RbMnTlF6 (Imma)

The starting structure is that of CsCuTlF6 (Imma), with Cu replaced by Mn, and Cs replaced by Rb.

VASP relaxed the atoms and the lattice in PBE+U, with PBE PAW potentials (F, Mn_pv, Rb_sv, Tl_d), a 520 eV cutoff, Gaussian smearing of 0.05 eV, U = 3.9 eV on Mn d and 4×4×4 k-points along the computed cell's own vectors. r2SCAN was run once at that geometry, with no U, from the same starting spins. The spins are collinear and spin–orbit coupling is left out, so no moment has an orbital part. An atom's moment is the part within a sphere round it, so the atoms' moments needn't add up to the cell's. In a test, such moments on V to Ni lay typically 0.2 to 0.4 μB from measured ordered moments. In a test, a search of spin orders like the one below ended with antiparallel spins for three in four known antiferromagnets, and with parallel ones for seven in eight ferromagnets.

Computing times, on virtual CPUs of a shared server
Method | k-points | Work | Runs | Total CPU time
PBE+U (VASP) | 4×4×4 | 1 cell of 18 atoms, relaxed | 7 | 5.2 h
r2SCAN (VASP) | 4×4×4 | 1 cell of 18 atoms, fixed geometry | 1 | 2.8 h
A total includes any relaxation, mostly from another method's geometry, and further runs for band edges, spin states, other properties or references, whose cells and meshes can differ.

A machine-learned potential finds that the relaxed structure, once disturbed, distorts and gains about 19 meV per atom or more. The PBE+U formation energy is against the pure elements, each relaxed by the same method but with no U on Mn. It includes the fitted corrections of Wang et al. (2021) that the Materials Project uses: −0.462 eV for each F and −1.668 eV for each Mn. In a test on known compounds, such values lay typically 0.05 eV per atom from measured enthalpies, and over 0.18 in one case of ten. It doesn't show whether the crystal is stable against other compounds.

Property | Method and value
Net spin moment of the 18-atom cell | PBE+U gives 0.00 μB, r2SCAN gives 0.00 μB
Formation energy | PBE+U gives −2.637 eV/atom
Volume | PBE+U gives 19.94 Å³ per atom

In PBE+U the state given has antiparallel spins that cancel, and a gap at the computed k-points. Its spins started with sizes of 5 μB on Mn. The crystal was first relaxed from a start with parallel spins, and one other pattern of signs was then tried at that geometry. That lay 14 meV per atom of Mn below the first state, so it was relaxed in its turn and is the one given. The first had parallel spins, with a net moment of 10.00 μB for this cell. An order that wasn't tried may lie lower. The relaxation kept the symmetry of the atoms and their starting spins. Any distortions of under 0.02 Å were then averaged out.

The crystal is orthorhombic (Imma). Its 18-atom cell in POSCAR format:
RbMnTlF6
1.0
-3.8799 4.0909 5.6541
3.8799 -4.0909 5.6541
3.8799 4.0909 -5.6541
F Mn Rb Tl
12 2 2 2
Direct
0.3343 0.0843 0.25
0.9428 0.6928 0.25
0.3182 0.669 0.2211
0.9479 0.0971 0.2789
0.3182 0.0971 0.6492
0.9479 0.669 0.8508
0.6657 0.9157 0.75
0.0572 0.3072 0.75
0.6818 0.331 0.7789
0.0521 0.9029 0.7211
0.6818 0.9029 0.3508
0.0521 0.331 0.1492
0 0 0.5
0 0.5 0
0.3114 0.5614 0.75
0.6886 0.4386 0.25
0 0 0
0.5 0 0.5

Spin moments in μB, in the same order of atoms:
PBE+U: 0.00 0.00 −0.01 0.01 0.01 −0.01 0.00 0.00 −0.01 0.01 0.01 −0.01 4.63 −4.63 0.00 0.00 0.00 0.00
r2SCAN: 0.00 0.00 −0.01 0.01 0.01 −0.01 0.00 0.00 −0.01 0.01 0.01 −0.01 4.52 −4.52 0.00 0.00 0.00 0.00